Relaxed structures: Ag2ZnSiS4

In Ag2ZnSiS4, one Zn atom in 4 was replaced by Cu or Hg. All runs used one cell of 32 atoms, in which the atoms and the lattice relaxed.

Cu substituting for Zn in Ag2ZnSiS4 (Pc), 1 in 4, spin-polarized, relaxed in r2SCAN:
32
Lattice="6.4331 6.5346 0.021 -6.4442 6.5455 0.0221 -6.3778 0.0309 7.864" pbc="T T T"
Ag 0.045 1.021 0.004
Si -3.233 5.345 0.037
S -1.104 5.244 0.15
Si 3.2 5.344 0.051
S -1.11 11.807 0.176
S -4.086 4.504 1.806
S 2.358 4.478 1.813
Ag -3.131 2.098 2.048
Zn 0.017 4.49 2.041
Ag -3.15 8.625 1.965
Zn 0.004 11.027 2.057
S -0.62 2.232 2.21
S -0.636 8.769 2.214
S -7.094 5.719 3.896
S -0.661 5.712 3.895
Ag -3.196 5.514 4.016
Si -0.001 7.748 3.988
Si -6.429 7.752 4.007
Ag -3.196 12.166 3.951
S -4.317 1.347 4.135
S -4.29 7.832 4.087
S -7.299 8.63 5.731
S -0.855 8.621 5.738
Ag -6.278 4.454 5.934
Cu -3.134 2.078 5.957
Zn -3.182 8.626 5.975
Ag -6.311 10.973 5.965
S -3.806 4.296 6.193
S -3.81 10.883 6.158
S -10.262 7.416 7.76
S -3.837 7.415 7.85
Ag -6.367 7.583 7.853

Cu substituting for Zn in Ag2ZnSiS4 (Pc), 1 in 4, spin-polarized, relaxed in PBEsol:
32
Lattice="6.3761 6.4957 0.0038 -6.381 6.5005 0.0161 -6.3251 0.0143 7.731" pbc="T T T"
Ag 0.055 0.986 0.002
Si -3.208 5.332 0.041
Si 3.17 5.307 0.025
S -1.069 5.233 0.124
S -1.07 11.743 0.134
S -4.032 4.437 1.808
S 2.345 4.437 1.802
Ag -3.119 8.597 1.93
Ag -3.103 2.089 2.003
Zn 0.017 4.446 1.999
Zn 0.015 10.938 2.004
S -0.637 2.204 2.129
S -0.651 8.699 2.123
S -0.675 5.645 3.846
S -7.052 5.652 3.846
Ag -3.159 5.501 3.927
Si -6.378 7.691 3.934
Si 0.004 7.683 3.902
Ag -3.159 12.095 3.869
S -4.248 1.319 4.047
S -4.231 7.76 3.987
S -7.242 8.575 5.662
S -0.829 8.576 5.662
Ag -6.223 4.398 5.829
Ag -6.248 10.855 5.846
Cu -3.115 2.068 5.851
Zn -3.145 8.575 5.86
S -3.786 4.249 6.022
S -3.793 10.815 5.999
S -10.191 7.381 7.647
S -3.826 7.366 7.713
Ag -6.299 7.502 7.705

Hg substituting for Zn in Ag2ZnSiS4 (Pc), 1 in 4, relaxed in r2SCAN:
32
Lattice="6.4847 6.6253 -0.0287 -6.4685 6.6095 -0.0241 -6.4173 -0.0391 7.9263" pbc="T T T"
Si 3.21 5.452 -0.002
Ag 0.055 7.579 0.026
Si -3.269 5.347 0.062
S -1.13 5.302 0.141
S -4.02 7.341 0.068
S -1.128 11.865 0.083
S 2.362 4.551 1.743
S -4.127 4.432 1.786
Ag -3.062 2.108 2.042
Zn 0.026 4.529 2.015
Ag -3.125 8.805 1.962
Zn 0.011 11.144 1.995
S -0.574 2.251 2.228
S -0.639 8.875 2.179
Ag -3.211 5.579 3.871
S -7.109 5.801 3.867
S -0.687 5.773 3.85
Si -0.01 7.807 3.93
Ag -3.173 12.152 3.925
S -4.377 1.201 4.002
Si -6.383 7.822 3.962
S -4.253 7.907 4.048
S -0.826 8.684 5.706
S -7.078 8.717 5.76
Ag -6.41 4.472 5.932
Ag -6.286 11.199 5.876
Zn -3.177 8.664 5.967
Hg -3.114 2.038 6.075
S -3.89 4.485 6.134
S -3.792 10.942 6.153
Ag -6.513 0.92 7.894
S -3.814 7.462 7.861

Hg substituting for Zn in Ag2ZnSiS4 (Pc), 1 in 4, relaxed in PBEsol:
32
Lattice="6.4185 6.5836 -0.0287 -6.41 6.5752 -0.0147 -6.3614 -0.0301 7.7974" pbc="T T T"
Si 3.174 5.422 -0.002
Ag 0.055 7.528 0.027
Si -3.238 5.338 0.062
S -1.091 5.299 0.122
S -4 7.331 0.087
S -1.097 11.814 0.067
S 2.349 4.494 1.747
S -4.076 4.414 1.801
Ag -3.093 8.762 1.939
Ag -3.054 2.136 2.005
Zn 0.024 4.491 1.986
Zn 0.007 11.075 1.972
S -0.648 8.818 2.113
S -0.601 2.23 2.152
Ag -3.176 5.593 3.816
S -7.074 5.747 3.834
S -0.702 5.716 3.815
S -4.308 1.168 3.918
Si -6.343 7.772 3.904
Si -0.014 7.752 3.871
Ag -3.149 12.091 3.862
S -4.206 7.862 3.974
S -0.811 8.649 5.655
S -7.02 8.686 5.707
Ag -6.358 4.428 5.842
Ag -6.232 11.1 5.791
Zn -3.15 8.629 5.884
Hg -3.101 2.059 5.964
S -3.882 4.474 5.995
S -3.779 10.892 6.023
Ag -6.445 0.904 7.78
S -3.813 7.441 7.759
